Relaxed structures: LiLa2NbO6

A uniaxial stress strained LiLa2NbO6 along [001]. Positive strain is tensile. The atoms and the rest of the lattice relaxed, so that the only stress is the imposed one.

LiLa2NbO6 (P21/c), relaxed in r2SCAN (VASP):
{"group": "P2_1/c", "cell": {"a": 5.615, "b": 5.768, "c": 9.701, "beta": 125.06}, "sites": [["La", "4e", 0.238, 0.551, 0.2482], ["Li", "2a", 0, 0, 0], ["Nb", "2d", 0.5, 0, 0.5], ["O", "4e", 0.1673, 0.6903, 0.9539], ["O", "4e", 0.2602, 0.2152, 0.9482], ["O", "4e", 0.353, 0.5309, 0.7593]]}

LiLa2NbO6 (P21/c), -0.5% uniaxial strain along [001], relaxed in r2SCAN (VASP):
{"group": "P2_1/c", "cell": {"a": 5.611, "b": 5.784, "c": 9.653, "beta": 124.94}, "sites": [["La", "4e", 0.2375, 0.5521, 0.2481], ["Li", "2a", 0, 0, 0], ["Nb", "2d", 0.5, 0, 0.5], ["O", "4e", 0.1672, 0.6894, 0.9543], ["O", "4e", 0.2611, 0.2153, 0.9486], ["O", "4e", 0.3523, 0.5311, 0.7585]]}

LiLa2NbO6 (P21/c), -0.5% uniaxial strain along [001], relaxed in PBEsol (VASP):
{"group": "P2_1/c", "cell": {"a": 5.571, "b": 5.769, "c": 9.576, "beta": 124.92}, "sites": [["La", "4e", 0.2365, 0.555, 0.248], ["Li", "2a", 0, 0, 0], ["Nb", "2d", 0.5, 0, 0.5], ["O", "4e", 0.1646, 0.6885, 0.9535], ["O", "4e", 0.2605, 0.2145, 0.9472], ["O", "4e", 0.3538, 0.5326, 0.7577]]}

LiLa2NbO6 (P21/c), +0.5% uniaxial strain along [001], relaxed in r2SCAN (VASP):
{"group": "P2_1/c", "cell": {"a": 5.619, "b": 5.752, "c": 9.75, "beta": 125.16}, "sites": [["La", "4e", 0.2383, 0.5498, 0.2482], ["Li", "2a", 0, 0, 0], ["Nb", "2d", 0.5, 0, 0.5], ["O", "4e", 0.1674, 0.6913, 0.9536], ["O", "4e", 0.259, 0.215, 0.9478], ["O", "4e", 0.3537, 0.5308, 0.7602]]}

LiLa2NbO6 (P21/c), +0.5% uniaxial strain along [001], relaxed in PBEsol (VASP):
{"group": "P2_1/c", "cell": {"a": 5.578, "b": 5.737, "c": 9.673, "beta": 125.14}, "sites": [["La", "4e", 0.2373, 0.5528, 0.2481], ["Li", "2a", 0, 0, 0], ["Nb", "2d", 0.5, 0, 0.5], ["O", "4e", 0.1649, 0.6905, 0.9528], ["O", "4e", 0.2583, 0.2141, 0.9464], ["O", "4e", 0.3551, 0.5323, 0.7594]]}

LiLa2NbO6 (P21/c), +1% uniaxial strain along [001], relaxed in r2SCAN (VASP):
{"group": "P2_1/c", "cell": {"a": 5.622, "b": 5.738, "c": 9.759, "beta": 124.93}, "sites": [["La", "4e", 0.2578, 0.5485, 0.2482], ["Li", "2a", 0, 0, 0], ["Nb", "2d", 0.5, 0, 0.5], ["O", "4e", 0.1677, 0.5308, 0.7611], ["O", "4e", 0.2611, 0.1924, 0.5467], ["O", "4e", 0.3632, 0.715, 0.5527]]}

LiLa2NbO6 (P21/c), +1% uniaxial strain along [001], relaxed in PBEsol (VASP):
{"group": "P2_1/c", "cell": {"a": 5.582, "b": 5.722, "c": 9.689, "beta": 124.98}, "sites": [["La", "4e", 0.2586, 0.5517, 0.2481], ["Li", "2a", 0, 0, 0], ["Nb", "2d", 0.5, 0, 0.5], ["O", "4e", 0.1648, 0.5323, 0.7604], ["O", "4e", 0.2601, 0.1915, 0.5476], ["O", "4e", 0.3652, 0.7141, 0.5541]]}

LiLa2NbO6 (P21/c), +1% uniaxial strain along [001], other dimensions held, relaxed in r2SCAN (VASP):
{"group": "P2_1/c", "cell": {"a": 5.633, "b": 5.768, "c": 9.761, "beta": 125.02}, "sites": [["La", "4e", 0.2578, 0.5502, 0.2482], ["Li", "2a", 0, 0, 0], ["Nb", "2d", 0.5, 0, 0.5], ["O", "4e", 0.1668, 0.532, 0.7611], ["O", "4e", 0.2609, 0.1905, 0.5469], ["O", "4e", 0.3655, 0.7152, 0.5532]]}

LiLa2NbO6 (P21/c), +1% uniaxial strain along [001], other dimensions held, relaxed in PBEsol (VASP):
{"group": "P2_1/c", "cell": {"a": 5.593, "b": 5.753, "c": 9.693, "beta": 125.07}, "sites": [["La", "4e", 0.2587, 0.553, 0.2481], ["Li", "2a", 0, 0, 0], ["Nb", "2d", 0.5, 0, 0.5], ["O", "4e", 0.1638, 0.5336, 0.7603], ["O", "4e", 0.2601, 0.1898, 0.5477], ["O", "4e", 0.3676, 0.7144, 0.5547]]}
